Crystal record: LaYOsMg (F-43m)

This crystal was modelled from LuYOsAg (F-43m; itself made from Lu2OsCd by substitution) by replacing Ag by Mg, then replacing Lu by La.

How was it computed?
The geometry is from PBEsol (VASP, 500 eV cutoff) under symmetry constraints. Values from the machine-learned potential PET-MAD-S 1.6, r2SCAN (GPAW) and PBE (Quantum ESPRESSO) follow a separate relaxation.

Computing times, on virtual CPUs of a shared server
Method | k-points | One run
PBEsol (VASP) | 9×9×9 | not given
PBE (Quantum ESPRESSO) | 9×9×9 | 1.7 min on 4 CPUs
r2SCAN (GPAW) | 9×9×9 | not given
PET-MAD-S 1.6 | n/a | under 1 s on 1 CPU
One run is the wall time to compute the 4-atom cell from scratch, at fixed geometry with those k-points, plus any analysis of its bands, orbitals and charges, which differs between methods.

The density of states is a broadened average over interpolated bands, and can be 20% or more from the value at the Fermi level itself.

What does the calculation predict?
Property | Method and value
Formation energy (eV/atom) | PBEsol gives −0.005, PET-MAD-S 1.6 gives −0.051
Volume per atom (Å³) | PBEsol gives 22.85, PET-MAD-S 1.6 gives 23.49, r2SCAN gives 23.82, PBE gives 23.86
Bulk modulus (GPa) | PET-MAD-S 1.6 gives 61
Density of states at E_F (states/eV per atom) | PBEsol gives 0.72, r2SCAN gives 0.67, PBE gives 0.74
Shear modulus (GPa) | PET-MAD-S 1.6 gives 20
Debye temperature from elasticity (K) | PET-MAD-S 1.6 gives 188
Highest phonon at Γ (cm⁻¹) | PET-MAD-S 1.6 gives 252

It has no band gap in PBEsol.

What is known of its stability?
At 0 K, PBEsol in the program GPAW finds no imaginary vibration at the zone centre.

Where are the atoms?
data_LaYOsMg
_symmetry_space_group_name_H-M 'F-43m'
_symmetry_Int_Tables_number 216
_cell_length_a 7.151
_cell_length_b 7.151
_cell_length_c 7.151
_cell_angle_alpha 90
_cell_angle_beta 90
_cell_angle_gamma 90
loop_
_atom_site_label
_atom_site_fract_x
_atom_site_fract_y
_atom_site_fract_z
Y1 0.25 0.25 0.25
Mg1 0 0 0.5
La1 0.25 0.25 0.75
Os1 0 0 0